Relaxed structures: NiFe

In NiFe, a fraction x of the Fe atoms was replaced by Mn. Every composition used one cell of 12 atoms with 6 of these sites, and the atoms and the lattice relaxed.

NiFe (P2/m), spin-polarized, relaxed in PBEsol:
{"group": "P2/m", "cell": {"a": 4.32, "b": 2.472, "c": 6.065, "beta": 90.18}, "sites": [["Fe", "1f", 0, 0.5, 0.5], ["Fe", "2m", 0.1803, 0, 0.1631], ["Ni", "1g", 0.5, 0, 0.5], ["Ni", "2n", 0.3263, 0.5, 0.8307]]}

NiFe (P2/m), spin-polarized, relaxed in r2SCAN:
{"group": "P2/m", "cell": {"a": 4.367, "b": 2.511, "c": 6.145, "beta": 90.77}, "sites": [["Fe", "1f", 0, 0.5, 0.5], ["Fe", "2m", 0.1872, 0, 0.1582], ["Ni", "1g", 0.5, 0, 0.5], ["Ni", "2n", 0.3229, 0.5, 0.8262]]}

Ni6MnFe5 (Cm), spin-polarized, relaxed in r2SCAN:
{"group": "Cm", "cell": {"a": 8.688, "b": 5.099, "c": 7.552, "beta": 125.0}, "sites": [["Fe", "2a", 0.1725, 0.5, 0.1554], ["Fe", "2a", 0.1765, 0, 0.1599], ["Fe", "2a", 0.3266, 0, 0.8437], ["Fe", "4b", 0.2502, 0.2497, 0.4956], ["Mn", "2a", 0.3241, 0.5, 0.8426], ["Ni", "2a", 0.0008, 0.5, 0.4982], ["Ni", "2a", 0.0035, 0, 0.5027], ["Ni", "4b", 0.0709, 0.2482, 0.8259], ["Ni", "4b", 0.4269, 0.2495, 0.1772]]}

Ni2MnFe (C2), spin-polarized, relaxed in r2SCAN (doubtful):
{"group": "C2", "cell": {"a": 8.539, "b": 5.271, "c": 7.581, "beta": 123.21}, "sites": [["Fe", "2b", 0, 0.0024, 0.5], ["Fe", "4c", 0.0715, 0.2487, 0.8458], ["Mn", "2b", 0, 0.4995, 0.5], ["Mn", "4c", 0.0729, 0.7504, 0.8471], ["Ni", "4c", 0.1812, 0.0008, 0.1723], ["Ni", "4c", 0.1833, 0.4981, 0.182], ["Ni", "4c", 0.2473, 0.251, 0.4948]]}

Ni6Mn5Fe (C2/m), spin-polarized, relaxed in r2SCAN (doubtful):
{"group": "C2/m", "cell": {"a": 8.436, "b": 5.488, "c": 7.354, "beta": 119.24}, "sites": [["Fe", "2c", 0, 0, 0.5], ["Mn", "2d", 0, 0.5, 0.5], ["Mn", "8j", 0.0519, 0.2499, 0.8427], ["Ni", "4f", 0.25, 0.25, 0.5], ["Ni", "4i", 0.2031, 0, 0.1654], ["Ni", "4i", 0.2064, 0.5, 0.172]]}

NiMn (P2/m), spin-polarized, relaxed in PBEsol (doubtful):
{"group": "P2/m", "cell": {"a": 4.3, "b": 2.492, "c": 6.068, "beta": 90.91}, "sites": [["Mn", "1f", 0, 0.5, 0.5], ["Mn", "2m", 0.1768, 0, 0.8299], ["Ni", "1g", 0.5, 0, 0.5], ["Ni", "2n", 0.3257, 0.5, 0.168]]}

NiMn (P2/m), spin-polarized, relaxed in r2SCAN (doubtful):
{"group": "P2/m", "cell": {"a": 4.244, "b": 2.742, "c": 6.461, "beta": 95.92}, "sites": [["Mn", "1f", 0, 0.5, 0.5], ["Mn", "2m", 0.2406, 0, 0.8432], ["Ni", "1g", 0.5, 0, 0.5], ["Ni", "2n", 0.2584, 0.5, 0.1678]]}
